Monoclinic NaFeW2O8 from first principles

The starting structure is Materials Project mp-22076.

VASP relaxed the atoms and the lattice in PBE+U, with PBE PAW potentials (O, Na_pv, Fe_pv, W_sv), a 520 eV cutoff, Gaussian smearing of 0.05 eV, U = 5.3 eV on Fe d, U = 6.2 eV on W d and 2×4×5 k-points along the computed cell's own vectors. r2SCAN was run once at that geometry, with no U, from the same starting spins. The spins are collinear and spin–orbit coupling is left out, so no moment has an orbital part. An atom's moment is the part within a sphere round it, so the atoms' moments needn't add up to the cell's. In a test, such moments on V to Ni lay typically 0.2 to 0.4 μB from measured ordered moments. In a test, a search of spin orders like the one below ended with antiparallel spins for three in four known antiferromagnets, and with parallel ones for seven in eight ferromagnets.

Computing times, on virtual CPUs of a shared Intel Xeon server
Method | k-points | Work | Runs | Total CPU time
PBE+U (VASP) | 2×4×5 | 1 cell of 24 atoms, relaxed | 5 | 90 min
r2SCAN (VASP) | 2×4×5 | 1 cell of 24 atoms, fixed geometry | 1 | 45 min
A total includes any relaxation, mostly from another method's geometry, and further runs for band edges, spin states, other properties or references, whose cells and meshes can differ.

The PBE+U formation energy is against the pure elements, each relaxed by the same method but with no U on Fe or W. It includes the fitted corrections of Wang et al. (2021) that the Materials Project uses: −0.687 eV for each O, −2.256 eV for each Fe and −4.438 eV for each W. In a test on known compounds, such values lay typically 0.05 eV per atom from measured enthalpies, and over 0.18 in one case of ten. It doesn't show whether the crystal is stable against other compounds.

The crystal is monoclinic (P2/c). Its 24-atom cell in extended XYZ format, in Å:
24
Lattice="10.0184 0 -0.007 0 5.819 0 -0.0851 0 5.0834" pbc="T T T"
O 8.688 5.097 4.686
O 1.203 5.097 2.932
O 1.245 0.722 0.391
O 8.731 0.722 2.144
O 6.678 5.285 2.806
O 3.212 5.285 4.812
O 3.255 0.534 2.27
O 6.721 0.534 0.265
O 8.909 3.637 2.069
O 1.067 3.637 0.466
O 1.024 2.182 3.008
O 8.867 2.182 4.61
O 6.421 2.185 3.155
O 3.47 2.185 4.463
O 3.513 3.634 1.921
O 6.463 3.634 0.614
Na 4.988 1.831 1.267
Na 4.945 3.988 3.809
Fe -0.021 1.979 1.271
Fe -0.064 3.84 3.813
W 7.641 4.803 1.217
W 2.335 4.803 1.318
W 2.292 1.015 3.859
W 7.599 1.015 3.759

Spin moments in μB, in the same order of atoms:
PBE+U: −0.08 −0.08 0.08 0.08 0.01 0.01 −0.01 −0.01 −0.02 −0.02 0.02 0.02 0.00 0.00 0.00 0.00 0.00 0.00 4.32 −4.32 −0.01 −0.01 0.01 0.01
r2SCAN: −0.12 −0.12 0.12 0.12 0.01 0.01 −0.01 −0.01 −0.03 −0.03 0.03 0.03 0.00 0.00 0.00 0.00 0.00 0.00 4.14 −4.14 −0.01 −0.01 0.01 0.01

Property | Method and value
Net spin moment of the 24-atom cell | PBE+U gives 0.00 μB, r2SCAN gives 0.00 μB
Formation energy | PBE+U gives −2.126 eV/atom
Volume | PBE+U gives 12.35 Å³ per atom

In PBE+U the state given has antiparallel spins that cancel, and a gap at the computed k-points. Its spins started with sizes of 5 μB on Fe. The crystal was first relaxed from a start with parallel spins, and one other pattern of signs was then tried at that geometry. That lay 2 meV per atom of Fe below the first state, so it was relaxed in its turn and is the one given. The first had parallel spins, with a net moment of 10.00 μB for this cell. So small a difference leaves the true order open. The relaxation kept the symmetry of the atoms and their starting spins. Any distortions of under 0.02 Å were then averaged out.

The measured ordered moment of Fe is 4.5 μB at 2 K (Holbein et al., 2016; it includes the orbital moment), while PBE+U gives 4.32 μB.